Y4CoO7 (P-1)

The starting structure is that of Nd4PdO7 (P-1), with Pd replaced by Co, and Nd replaced by Y.

Method
VASP relaxed the atoms and the lattice in PBE+U, with PBE PAW potentials (O, Co, Y_sv), a 520 eV cutoff, Gaussian smearing of 0.05 eV, U = 3.32 eV on Co d and 4×4×3 k-points along the computed cell's own vectors. r2SCAN was run once at that geometry, with no U, from the same starting spins. The spins are collinear and spin–orbit coupling is left out, so no moment has an orbital part. An atom's moment is the part within a sphere round it, so the atoms' moments needn't add up to the cell's. In a test, such moments on V to Ni lay typically 0.2 to 0.4 μB from measured ordered moments. In a test, a search of spin orders like the one below ended with antiparallel spins for three in four known antiferromagnets, and with parallel ones for seven in eight ferromagnets.

Computing times, on virtual CPUs of a shared Intel Xeon server
Method | k-points | Work | Runs | Total CPU time
PBE+U (VASP) | 4×4×3 | 1 cell of 24 atoms, relaxed | 7 | 14 h
r2SCAN (VASP) | 4×4×3 | 1 cell of 24 atoms, fixed geometry | 1 | 3.1 h
A total includes any relaxation, mostly from another method's geometry, and further runs for band edges, spin states, other properties or references, whose cells and meshes can differ.

The PBE+U formation energy is against the pure elements, each relaxed by the same method but with no U on Co. It includes the fitted corrections of Wang et al. (2021) that the Materials Project uses: −0.687 eV for each O and −1.638 eV for each Co. In a test on known compounds, such values lay typically 0.05 eV per atom from measured enthalpies, and over 0.18 in one case of ten. It doesn't show whether the crystal is stable against other compounds.

Structure
The crystal is triclinic (P-1). Its 24-atom cell in extended XYZ format, in Å:
24
Lattice="6.6856 -0.0531 0.0967 0.7369 6.9943 0.1097 2.4544 2.4709 6.9354" pbc="T T T"
O 8.236 2.248 5.218
O 1.641 7.164 1.924
O 6.011 1.696 3.579
O 3.866 7.716 3.563
O 5.295 1.185 0.63
O 4.582 8.227 6.512
O 3.901 3.128 2.148
O 5.976 6.284 4.994
O 5.455 3.453 5.805
O 4.422 5.959 1.337
O 1.551 3.081 0.749
O 8.326 6.331 6.392
O 2.879 4.726 4.241
O 6.998 4.686 2.901
Co 1.227 1.235 3.468
Co 0 0 0
Y 5.992 6.688 2.802
Y 3.885 2.724 4.34
Y 6.952 8.09 6.065
Y 2.924 1.322 1.077
Y 7.383 4.526 5.184
Y 2.494 4.886 1.958
Y 6.067 3.109 1.574
Y 3.809 6.303 5.568

Spin moments in μB, in the same order of atoms:
PBE+U: 0.01 0.01 0.06 0.06 −0.06 −0.06 0.00 0.00 0.00 0.00 0.00 0.00 0.00 0.00 2.57 −2.58 0.01 0.01 −0.01 −0.01 0.00 0.00 −0.01 −0.01
r2SCAN: 0.01 0.01 0.08 0.08 −0.08 −0.08 0.00 0.00 0.00 0.00 0.00 0.00 0.00 0.00 2.50 −2.52 0.01 0.01 −0.01 −0.01 0.00 0.00 −0.01 −0.01

Results
Property | Method and value
Net spin moment of the 24-atom cell | PBE+U gives 0.00 μB, r2SCAN gives 0.00 μB
Formation energy | PBE+U gives −3.495 eV/atom
Volume | PBE+U gives 13.39 Å³ per atom

In PBE+U the state given has antiparallel spins that cancel, and a gap at the computed k-points. Its spins started with sizes of 4 μB on Co. The crystal was first relaxed from a start with parallel spins, and one other pattern of signs was then tried at that geometry. That lay 61 meV per atom of Co below the first state, so it was relaxed in its turn and is the one given. The first had parallel spins, with a net moment of 6.00 μB for this cell. An order that wasn't tried may lie lower. The relaxation kept the symmetry of the atoms and their starting spins. Any distortions of under 0.02 Å were then averaged out.